La2Y4Sn3O2 (I4/mmm)

The starting structure is a calculated one from the Alexandria database (agm004489258).

We optimised the atoms and lattice with plane-wave r2SCAN in our DFT code, keeping the symmetry. We then ran the hybrid HSE06 (our DFT code) on the result. For comparison we relaxed it with PBEsol (our DFT code) and the machine-learned potential MACE-MPA-0.

Computing times, on virtual CPUs of a shared AMD EPYC server
Method | k-points | One run
r2SCAN (our DFT code) | 6×6×6 | 68 s on 1 CPU
r2SCAN (VASP) | 6×6×6 | not given
PBEsol (our DFT code) | 6×6×6 | 42 s on 1 CPU
MS1 (VASP) | 6×6×6 | not given
r2SCAN+rVV10 (our DFT code) | 6×6×6 | 37 s on 1 CPU
HSE06 (our DFT code) | 6×6×6 | 51 s on 8 CPUs
HISS (our DFT code) | 6×6×6 | 55 s on 8 CPUs
MACE-MPA-0 | n/a | under 1 s on 1 CPU
One run is the wall time to compute the 11-atom cell from scratch, at fixed geometry with those k-points, plus any analysis of its bands, orbitals and charges, which differs between methods.

HSE06 tends to make a metal's bands too wide and its moments too large, so a GGA is often nearer to measurement. The density of states is a broadened average over interpolated bands, and can be 20% or more from the value at the Fermi level itself.

Formation energy (eV/atom): r2SCAN gives −1.754, PBEsol gives −1.632, MACE-MPA-0 gives −1.625
Volume per atom (Å³): r2SCAN gives 25.80, PBEsol gives 24.91, MACE-MPA-0 gives 25.86
Bulk modulus (GPa): PBEsol gives 76, MACE-MPA-0 gives 59
Density of states within 0.4 eV of E_F (states/eV per atom): r2SCAN gives 0.52, HSE06 gives 0.46, PBEsol gives 0.54
Shear modulus (GPa): PBEsol gives 43, MACE-MPA-0 gives 35
Debye temperature from elasticity (K): PBEsol gives 298, MACE-MPA-0 gives 270

It has no band gap in r2SCAN, and the states at the Fermi level are mainly Y d and La d. It has none in HSE06 or HISS either.

At 0 K, PBEsol finds no imaginary vibration at the zone centre.

The crystal is tetragonal (I4/mmm). Its primitive cell in POSCAR format:
La2Y4Sn3O2
1.0
0 -4.6997 0
-4.6997 0 0
2.3499 -2.3499 -12.8488
O Y Sn La
2 4 3 2
Direct
0.408 0.592 0.184
0.592 0.408 0.816
0.5805 0.9195 0.839
0.4195 0.0805 0.161
0.0805 0.4195 0.839
0.9195 0.5805 0.161
0 0 0
0.1718 0.8282 0.6565
0.8282 0.1718 0.3435
0.306 0.694 0.388
0.694 0.306 0.612